Orthorhombic SrAuPb2 from first principles

SrAuPb2 was built from SrAuSn2 (Cmcm) by replacing Sn by Pb.

The geometry is from r2SCAN (VASP, 450 eV cutoff) under symmetry constraints. Values from PBEsol (VASP) and the machine-learned potential PET-OMAD-S follow a separate relaxation.

Computing times, on virtual CPUs of a shared AMD EPYC server
Method | k-points | One run
r2SCAN (VASP) | 9×9×9 | 4.3 min on 8 CPUs
PBEsol (VASP) | 9×9×9 | 2.9 min on 4 CPUs
PET-OMAD-S | n/a | under 1 s on 1 CPU
One run is the wall time to compute the 8-atom cell from scratch, at fixed geometry with those k-points, plus any analysis of its bands, orbitals and charges, which differs between methods.

A machine-learned potential finds that this structure, once disturbed, distorts and gains at least 26 meV per atom. The density of states is a broadened average over interpolated bands, and can be 20% or more from the value at the Fermi level itself.

The crystal is orthorhombic (Cmcm). Its primitive cell in JSON:
{"lattice_angstrom": [[4.8317, 0.0, 0.0], [0.0, 0.0, 4.8668], [2.4158, -10.4278, 0.0]], "species": ["Sr", "Sr", "Pb", "Pb", "Pb", "Pb", "Au", "Au"], "fractional": [[0.109, 0.75, 0.7821], [0.891, 0.25, 0.2179], [0.4597, 0.75, 0.0805], [0.5403, 0.25, 0.9195], [0.7498, 0.75, 0.5004], [0.2502, 0.25, 0.4996], [0.3283, 0.75, 0.3433], [0.6717, 0.25, 0.6567]]}

Formation energy (eV/atom): r2SCAN gives −0.484, PBEsol gives −0.395, PET-OMAD-S gives −0.386
Volume per atom (Å³): r2SCAN gives 30.65, PBEsol gives 29.56, PET-OMAD-S gives 29.88
Density of states within 0.4 eV of E_F (states/eV per atom): r2SCAN gives 0.39, PBEsol gives 0.42

It has no band gap in r2SCAN. N12 in the program VASP has no result, as it relaxes the crystal to another structure.

At 0 K, PET-OMAD-S finds it unstable, with imaginary vibration at the zone centre (down to 44i cm⁻¹).